Relaxed structures: Cd2ZnTe3

In Cd2ZnTe3, one Zn atom in 4 was replaced by Li or In. All runs used one cell of 24 atoms, in which the atoms and the lattice relaxed.

Li substituting for Zn in Cd2ZnTe3 (P3m1), 1 in 4, relaxed in PBEsol (Quantum ESPRESSO) (doubtful):
{"group": "P3m1", "cell": {"a": 8.965, "c": 11.022}, "sites": [["Cd", "1b", "1/3", "2/3", 0.9887], ["Cd", "1c", "2/3", "1/3", 0.3458], ["Cd", "3d", 0.1692, 0.3384, 0.3457], ["Cd", "3d", 0.3283, 0.1641, 0.9983], ["Li", "1a", 0, 0, 0.6569], ["Te", "1a", 0, 0, 0.901], ["Te", "1b", "1/3", "2/3", 0.2424], ["Te", "1c", "2/3", "1/3", 0.5993], ["Te", "3d", 0.1688, 0.3375, 0.5971], ["Te", "3d", 0.3328, 0.1664, 0.2516], ["Te", "3d", 0.5018, 0.0036, 0.9021], ["Zn", "3d", 0.0066, 0.5033, 0.6604]]}

In substituting for Zn in Cd2ZnTe3 (P3m1), 1 in 4, relaxed in PBEsol (Quantum ESPRESSO):
{"group": "P3m1", "cell": {"a": 9.093, "c": 11.056}, "sites": [["Cd", "1b", "1/3", "2/3", 0.9881], ["Cd", "1c", "2/3", "1/3", 0.3434], ["Cd", "3d", 0.169, 0.3379, 0.3365], ["Cd", "3d", 0.3366, 0.1683, 0.9992], ["In", "1a", 0, 0, 0.6546], ["Te", "1a", 0, 0, 0.9168], ["Te", "1b", "1/3", "2/3", 0.2413], ["Te", "1c", "2/3", "1/3", 0.5978], ["Te", "3d", 0.1801, 0.3602, 0.5909], ["Te", "3d", 0.3342, 0.1671, 0.2532], ["Te", "3d", 0.501, 0.002, 0.9052], ["Zn", "3d", 0.5019, 0.0038, 0.6675]]}
